Relaxed structures: ThAl

In ThAl, every Al atom was replaced by Ga or Ir. Each began in the structure of ThAl, and the atoms and the lattice relaxed within its symmetry.

ThAl (Cmcm), relaxed in LDA (VASP):
{"group": "Cmcm", "cell": {"a": 4.368, "b": 11.281, "c": 4.125}, "sites": [["Al", "4c", 0, 0.4296, 0.75], ["Th", "4c", 0, 0.1463, 0.75]]}

ThAl (Cmcm), relaxed in r2SCAN+SOC (our DFT code):
{"group": "Cmcm", "cell": {"a": 4.476, "b": 11.443, "c": 4.182}, "sites": [["Al", "4c", 0, 0.4293, 0.75], ["Th", "4c", 0, 0.1437, 0.75]]}

ThGa (Cmcm), relaxed in r2SCAN (our DFT code):
{"group": "Cmcm", "cell": {"a": 4.433, "b": 11.299, "c": 4.11}, "sites": [["Ga", "4c", 0, 0.4279, 0.75], ["Th", "4c", 0, 0.1434, 0.75]]}

ThGa (Cmcm), relaxed in PBEsol (our DFT code):
{"group": "Cmcm", "cell": {"a": 4.369, "b": 11.154, "c": 4.06}, "sites": [["Ga", "4c", 0, 0.4277, 0.75], ["Th", "4c", 0, 0.1443, 0.75]]}

ThGa (Cmcm), relaxed in LDA (VASP):
{"group": "Cmcm", "cell": {"a": 4.336, "b": 11.085, "c": 4.028}, "sites": [["Ga", "4c", 0, 0.4283, 0.75], ["Th", "4c", 0, 0.1447, 0.75]]}

ThGa (Cmcm), relaxed in r2SCAN+SOC (our DFT code):
{"group": "Cmcm", "cell": {"a": 4.426, "b": 11.289, "c": 4.109}, "sites": [["Ga", "4c", 0, 0.4277, 0.75], ["Th", "4c", 0, 0.1434, 0.75]]}

ThIr (Cmcm), relaxed in r2SCAN (our DFT code):
{"group": "Cmcm", "cell": {"a": 3.915, "b": 11.448, "c": 4.186}, "sites": [["Ir", "4c", 0, 0.4021, 0.25], ["Th", "4c", 0, 0.1366, 0.25]]}

ThIr (Cmcm), relaxed in PBEsol (our DFT code):
{"group": "Cmcm", "cell": {"a": 3.884, "b": 11.201, "c": 4.177}, "sites": [["Ir", "4c", 0, 0.4028, 0.25], ["Th", "4c", 0, 0.1368, 0.25]]}

ThIr (Cmcm), relaxed in LDA (VASP):
{"group": "Cmcm", "cell": {"a": 3.872, "b": 11.142, "c": 4.169}, "sites": [["Ir", "4c", 0, 0.4026, 0.25], ["Th", "4c", 0, 0.1366, 0.25]]}

ThIr (Cmcm), relaxed in r2SCAN+SOC (our DFT code):
{"group": "Cmcm", "cell": {"a": 3.915, "b": 11.351, "c": 4.204}, "sites": [["Ir", "4c", 0, 0.4039, 0.25], ["Th", "4c", 0, 0.1369, 0.25]]}

ThGa (Cmcm), held on the lattice of ThAl, relaxed in r2SCAN (our DFT code):
{"group": "Cmcm", "cell": {"a": 4.488, "b": 11.454, "c": 4.184}, "sites": [["Ga", "4c", 0, 0.4273, 0.75], ["Th", "4c", 0, 0.142, 0.75]]}

ThGa (Cmcm), held on the lattice of ThAl, relaxed in PBEsol (our DFT code):
{"group": "Cmcm", "cell": {"a": 4.403, "b": 11.33, "c": 4.146}, "sites": [["Ga", "4c", 0, 0.4274, 0.75], ["Th", "4c", 0, 0.1431, 0.75]]}

ThGa (Cmcm), held on the lattice of ThAl, relaxed in LDA (VASP):
{"group": "Cmcm", "cell": {"a": 4.367, "b": 11.28, "c": 4.125}, "sites": [["Ga", "4c", 0, 0.428, 0.75], ["Th", "4c", 0, 0.1434, 0.75]]}

ThGa (Cmcm), held on the lattice of ThAl, relaxed in r2SCAN+SOC (our DFT code):
{"group": "Cmcm", "cell": {"a": 4.475, "b": 11.443, "c": 4.182}, "sites": [["Ga", "4c", 0, 0.4271, 0.75], ["Th", "4c", 0, 0.1421, 0.75]]}
